Orthorhombic Zr5Zn from first principles

This crystal was derived from Zr5In (Cmmm) by replacing In by Zn.

Method
The geometry is from r2SCAN (VASP, 450 eV cutoff) under symmetry constraints. Single-point runs followed with SG4 (VASP). Values from PBEsol (GPAW) and the machine-learned potential PET-OMAD-S follow a separate relaxation.

Computing times, on virtual CPUs of a shared Intel Xeon server
Method | k-points | One run
r2SCAN (VASP) | 8×8×8 | not given
r2SCAN (GPAW) | 8×8×8 | 8.5 min on 8 CPUs
PBEsol (GPAW) | 8×8×8 | 3.5 min on 6 CPUs
SG4 (VASP) | 8×8×8 | not given
PET-OMAD-S | n/a | under 1 s on 1 CPU
One run is the wall time to compute the 6-atom cell from scratch, at fixed geometry with those k-points, plus any analysis of its bands, orbitals and charges, which differs between methods.

SG4 is a GGA for solids, built on the semiclassical atom's expansion to fourth order. The density of states is a broadened average over interpolated bands, and can be 20% or more from the value at the Fermi level itself.

Structure
The crystal is orthorhombic (Cmmm). Its primitive cell in POSCAR format:
Zr5Zn
1.0
2.2167 -6.6911 0
2.2167 6.6911 0
0 0 4.3495
Zr Zn
5 1
Direct
0 0 0
0.6615 0.3385 0
0.3385 0.6615 0
0.8362 0.1638 0.5
0.1638 0.8362 0.5
0.5 0.5 0.5

Stability
At 0 K, PET-OMAD-S finds no imaginary vibration in a supercell of 12 atoms.

Properties
Property | r2SCAN | PBEsol | PET-OMAD-S | SG4
Formation energy (eV/atom) | −0.056 | −0.078 | −0.086 | n/a
Volume per atom (Å³) | 21.50 | 20.54 | 20.55 | n/a
Bulk modulus (GPa) | n/a | n/a | 90 | n/a
Density of states at E_F (states/eV per atom) | 0.97 | 0.97 | n/a | 1.08

It has no band gap in r2SCAN, and the states at the Fermi level are mainly Zr d.